InTaN2F2 (P-4m2)

InTaN2F2 was derived from YTaN2F2 (P-4m2; itself made from ZrO2 by substitution) by replacing Y by In.

Structure relaxed by PBE in the program VASP. Also run on that structure: G0W0@PBE (ABINIT). Relaxed separately: the machine-learned potential SevenNet-0.

Computing times, on virtual CPUs of a shared server
Method | k-points | One run
PBE (VASP) | 7×7×4 | not given
G0W0@PBE (ABINIT) | 3×3×2 | 16 min on 6 CPUs
SevenNet-0 | n/a | under 1 s on 1 CPU
One run is the wall time to compute the 6-atom cell from scratch, at fixed geometry with those k-points, plus any analysis of its bands, orbitals and charges, which differs between methods.

A machine-learned potential finds that this structure, once disturbed, distorts and gains at least 127 meV per atom. The G0W0@PBE gap is rough, as its k-mesh is coarse.

Property | PBE | G0W0@PBE | SevenNet-0
Band gap (eV) | 1.28 | 1.99 | n/a
Formation energy (eV/atom) | −1.261 | n/a | −1.304
Volume per atom (Å³) | 11.95 | n/a | 11.68
Highest TO phonon at Γ (cm⁻¹) | 578 | n/a | 618

In PBE the gap is direct; the valence edge is mainly N p; the conduction edge is mainly In s and Ta d.

At 0 K, PBE finds it unstable, with imaginary vibration at the zone centre (down to 57i cm⁻¹).

{"space_group": "P-4m2 (No. 115)", "abc_angstrom": [3.63, 3.63, 5.439], "angles": [90, 90, 90], "sites": [["N", "2g", 0.5, 0, 0.181], ["F", "2g", 0, 0.5, 0.2948], ["In", "1c", 0.5, 0.5, 0.5], ["Ta", "1a", 0, 0, 0]]}

Ta has 4 F at 2.42 and 4 N at 2.06 Å; In has 4 F at 2.13 and 4 N at 2.51 Å.